Computed properties of Lu3InGaN5 (Imm2)

Lu3InGaN5 was built from Sc3InAlN5 (Imm2; itself made from ScN by substitution) by replacing Al by Ga, then replacing Sc by Lu.

Method
Our DFT code relaxed the cell in HSE06, with our DFT code's soft PAW datasets, plane waves to 420 eV, Gaussian smearing of 0.02 eV, and energies, forces and stresses corrected to twice the k-points along each axis by r2SCAN's change. A copy was also relaxed with r2SCAN (our DFT code) and the machine-learned potential SevenNet-0+D3(BJ).

Computing times, on virtual CPUs of a shared AMD EPYC server
Method | k-points | One run
HSE06 (our DFT code) | 5×5×5 | 2.4 min on 2 CPUs
r2SCAN (our DFT code) | 8×8×8 | 2.5 min on 1 CPU
r2SCAN-L (VASP) | 8×8×8 | not given
SevenNet-0+D3(BJ) | n/a | under 1 s on 1 CPU
One run is the wall time to compute the 10-atom cell from scratch, at fixed geometry with those k-points, plus any analysis of its bands, orbitals and charges, which differs between methods. Semilocal runs correct the energies, forces and stresses of HSE06 (our DFT code) for a coarse k-mesh, and a single run's time leaves them out.

The HSE06 k-mesh is coarse, which can put its gap about 0.05 eV off.

Properties
Property | HSE06 | r2SCAN | SevenNet-0+D3(BJ)
Band gap (eV) | 2.35 | 1.68 | n/a
Formation energy (eV/atom) | −1.037 | −1.209 | −1.252
Volume per atom (Å³) | 12.49 | 12.46 | 12.28
Harmonic-mean electron mass (m_e) | n/a | 0.579 | n/a

In HSE06 the gap is indirect.

Stability
At 0 K, HSE06 finds it unstable, with imaginary vibration at the zone centre (down to 197i cm⁻¹).

Structure
data_Lu3InGaN5
_symmetry_space_group_name_H-M 'Imm2'
_symmetry_Int_Tables_number 44
_cell_length_a 3.278
_cell_length_b 4.719
_cell_length_c 16.157
_cell_angle_alpha 90
_cell_angle_beta 90
_cell_angle_gamma 90
loop_
_atom_site_label
_atom_site_fract_x
_atom_site_fract_y
_atom_site_fract_z
N1 0 0.5 0.199
N2 0.5 0 0.3115
N3 0 0.5 0.3969
N4 0.5 0 0.4931
N5 0.5 0 0.1014
Ga1 0 0 0.4001
Lu1 0 0 0.9935
Lu2 0 0 0.5978
Lu3 0 0 0.2052
In1 0 0 0.8016

Lu has 6 N at 2.26 to 2.39 Å; In has 6 N at 2.25 to 2.36 Å; Ga has 6 N at 2.18 to 2.36 Å.